NbCu5 (R-3c)

The starting structure is that of MoAl5 (R-3c), with Al replaced by Cu and Mo replaced by Nb.

How was it computed?
We optimised the atoms and lattice with plane-wave r2SCAN in VASP, keeping the symmetry. For comparison we relaxed it with LDA (VASP) and the machine-learned potential MACE-MPA-0.

Computing times, on virtual CPUs of a shared server
Method | k-points | One run
r2SCAN (VASP) | 8×8×8 | not given
r2SCAN (GPAW) | 8×8×8 | 10 min on 8 CPUs
LDA (VASP) | 8×8×8 | not given
r2SCAN (GPAW, second run) | 8×8×8 | 10 min on 8 CPUs
MACE-MPA-0 | n/a | under 1 s on 1 CPU
One run is the wall time to compute the 12-atom cell from scratch, at fixed geometry with those k-points, plus any analysis of its bands, orbitals and charges, which differs between methods.

The density of states is a broadened average over interpolated bands, and can be 20% or more from the value at the Fermi level itself.

What does the calculation predict?
Property | Method and value
Formation energy (eV/atom) | r2SCAN gives 0.169, LDA gives 0.161, MACE-MPA-0 gives 0.153
Volume per atom (Å³) | r2SCAN gives 12.71, LDA gives 12.16, MACE-MPA-0 gives 13.28
Bulk modulus (GPa) | MACE-MPA-0 gives 150
Density of states within 0.4 eV of E_F (states/eV per atom) | r2SCAN gives 0.54, LDA gives 0.55

It has no band gap in r2SCAN, and the states at the Fermi level are mainly Nb d and Cu d.

What is known of its stability?
At 0 K, MACE-MPA-0 finds no imaginary vibration in a supercell of 48 atoms. In r2SCAN it is unstable against its elements.

Where are the atoms?
{"space_group": "R-3c (No. 167, hexagonal axes)", "abc_angstrom": [4.547, 4.547, 25.556], "angles": [90, 90, 120], "sites": [["Cu", "12c", 0, 0, 0.1639], ["Cu", "18e", 0, 0.3175, 0.25], ["Nb", "6b", 0, 0, 0]]}